Crystal record: Ba4ZnCd (P4/mmm)

This crystal was built from Ba2Zn (I4/mmm) by making a 1 + 1 superlattice of Zn and Cd (001) planes.

How was it computed?
Structure relaxed by r2SCAN in the program VASP. Also run on that structure: the hybrid HSE06 (VASP). Relaxed separately: PBEsol (VASP) and the machine-learned potential PET-OMAD-S.

Computing times, on virtual CPUs of a shared AMD EPYC server
Method | k-points | One run
r2SCAN (VASP) | 9×9×3 | not given
r2SCAN (GPAW) | 9×9×3 | 5.5 min on 6 CPUs
PBEsol (VASP) | 9×9×3 | not given
TASK (VASP) | 9×9×3 | not given
r2SCAN+D4 (VASP) | 9×9×3 | not given
HSE06 (VASP) | 8×8×4 | not given
PET-OMAD-S | n/a | under 1 s on 1 CPU
One run is the wall time to compute the 6-atom cell from scratch, at fixed geometry with those k-points, plus any analysis of its bands, orbitals and charges, which differs between methods. HSE06 (VASP) takes its exact exchange from every second k-point along each axis.

HSE06 tends to make a metal's bands too wide and its moments too large, so a GGA is often nearer to measurement. The density of states is a broadened average over interpolated bands, and can be 20% or more from the value at the Fermi level itself. The k-mesh alone can make changes of about 3% in the density of states, so its trend here is hardly resolved.

Where are the atoms?
The crystal is tetragonal (P4/mmm). Its primitive cell in fractional coordinates:
a, b, c = 4.209, 4.209, 15.428 Å; α, β, γ = 90°, 90°, 90°
Cd 0 0 0
Zn 0.5 0.5 0.5
Ba 0 0 0.3769
Ba 0.5 0.5 0.8683
Ba 0.5 0.5 0.1317
Ba 0 0 0.6231

What does the calculation predict?
Property | r2SCAN | HSE06 | PBEsol | PET-OMAD-S
Formation energy (eV/atom) | −0.207 | n/a | −0.173 | −0.144
Volume per atom (Å³) | 45.55 | n/a | 41.95 | 42.01
Bulk modulus (GPa) | n/a | n/a | n/a | 14
Density of states within 0.4 eV of E_F (states/eV per atom) | 0.94 | 0.80 | 1.00 | n/a

It has no band gap in r2SCAN. It has none in HSE06 either. Local-orbital PBEsol in the program SIESTA disagrees on the volume per atom, giving 37.87 Å³.

What is known of its stability?
At 0 K, PET-OMAD-S finds no imaginary vibration in a supercell of 24 atoms.